Relaxed structures: SnPSe3

In SnPSe3, every Sn atom was replaced by Si or Ge. Each began in the structure of SnPSe3, and the atoms and the lattice relaxed within its symmetry.

GePSe3 (C2/m), held on the lattice of SnPSe3, relaxed in rev-vdW-DF2 (VASP):
{"group": "C2/m", "cell": {"a": 6.886, "b": 12.168, "c": 7.129, "beta": 108.29}, "sites": [["Ge", "4g", 0, 0.3348, 0], ["P", "4i", 0.0533, 0, 0.1646], ["Se", "4i", 0.2359, 0, 0.751], ["Se", "8j", 0.2375, 0.1539, 0.2551]]}
